Monoclinic RuFe from first principles

The starting structure is that of Fe (Fm-3m), with 1/2 of the Fe replaced by Ru in one ordered arrangement.

PBEsol: plane-wave DFT (Quantum ESPRESSO), gave the structure
MACE-MPA-0: machine-learned potential, relaxed for itself

Computing times, on virtual CPUs of a shared server
Method | k-points | One run
PBEsol (Quantum ESPRESSO) | 16×16×16 | 4.7 min on 16 CPUs
r2SCAN (VASP) | 16×16×16 | not given
MACE-MPA-0 | n/a | under 1 s on 1 CPU
One run is the wall time to compute the 6-atom cell from scratch, at fixed geometry with those k-points, plus any analysis of its bands, orbitals and charges, which differs between methods.

The density of states is a broadened average over interpolated bands, and can be 20% or more from the value at the Fermi level itself. The properties listed below are for a state without spin. A further run found that under PBEsol a magnetic state lies lower, so the missing moment comes from the set-up and isn't that functional's prediction. The k-mesh alone can make changes of about 3% in the density of states, so its trend here is hardly resolved.

Monoclinic, Cm (No. 8), with a = 8.450 Å, b = 2.573 Å, c = 7.144 Å, β = 114.9°
Fe 2a (0.005, 0, 0.003), 2a (0.663, 0, 0.836), 2a (0.665, 0, 0.327)
Ru 2a (0.334, 0, 0.677), 2a (0.002, 0, 0.500), 2a (0.330, 0, 0.156)

Formation energy (eV/atom): PBEsol gives 0.164, MACE-MPA-0 gives 0.136
Volume per atom (Å³): PBEsol gives 11.74, MACE-MPA-0 gives 12.72
Bulk modulus (GPa): MACE-MPA-0 gives 181
Density of states at E_F (states/eV per atom): PBEsol gives 1.43

It has no band gap in PBEsol, and the states at the Fermi level are mainly Fe d and Ru d.

A sample of this composition has been made, with a cell that fits P63/mmc (quoted by Raub and Plate, 1960).

At 0 K, MACE-MPA-0 finds no imaginary vibration in a supercell of 48 atoms. In PBEsol it is unstable against its elements, as long as it has no moment.